Computed properties of Sn3Mg3S5Te (P3m1)

This crystal was derived from Cd3Zn3S5Te (P3m1; itself made from ZnS by substitution) by replacing Zn by Mg, then replacing Cd by Sn.

How was it computed?
The geometry is from r2SCAN (our DFT code, 500 eV cutoff) under symmetry constraints. Values from PBEsol (our DFT code) follow a separate relaxation.

Computing times, on virtual CPUs of a shared AMD EPYC server
Method | k-points | One run
r2SCAN (our DFT code) | 7×7×1 | 69 s on 1 CPU
PBEsol (our DFT code) | 7×7×1 | 32 s on 1 CPU
r2SCAN+SOC (our DFT code) | 7×7×1 | 1.7 min on 8 CPUs
One run is the wall time to compute the 12-atom cell from scratch, at fixed geometry with those k-points, plus any analysis of its bands, orbitals and charges, which differs between methods.

An atom moved by 0.8 Å as the cell relaxed, so its bonds may not be those that it was built with. A machine-learned potential finds that this structure, once disturbed, distorts and gains at least 57 meV per atom. The formation energy's elemental references include the S8 molecule.

What does the calculation predict?
Property | Method and value
Formation energy (eV/atom) | r2SCAN gives −0.892, PBEsol gives −0.768
Volume per atom (Å³) | r2SCAN gives 28.78, PBEsol gives 27.67
Highest TO phonon at Γ (cm⁻¹) | r2SCAN gives 372, PBEsol gives 357

It has no band gap in r2SCAN. SCAN+rVV10 in the program VASP has no result, as its relaxation didn't settle in 14 steps. The hybrid r2SCAN0 in the program VASP has no result, as it failed a test of convergence.

What is known of its stability?
At 0 K, r2SCAN finds it unstable, with imaginary vibration at the zone centre (down to 26i cm⁻¹).

Where are the atoms?
data_Sn3Mg3S5Te
_symmetry_space_group_name_H-M 'P3m1'
_symmetry_Int_Tables_number 156
_cell_length_a 4.034
_cell_length_b 4.034
_cell_length_c 24.514
_cell_angle_alpha 90
_cell_angle_beta 90
_cell_angle_gamma 120
loop_
_atom_site_label
_atom_site_fract_x
_atom_site_fract_y
_atom_site_fract_z
S1 0.3333 0.6667 0.9759
S2 0.6667 0.3333 0.4372
S3 0.6667 0.3333 0.844
S4 0.3333 0.6667 0.236
S5 0 0 0.1061
Mg1 0.3333 0.6667 0.8725
Mg2 0.3333 0.6667 0.1318
Mg3 0 0 0.0034
Sn1 0.6667 0.3333 0.2919
Sn2 0.6667 0.3333 0.7159
Sn3 0 0 0.4914
Te1 0 0 0.6439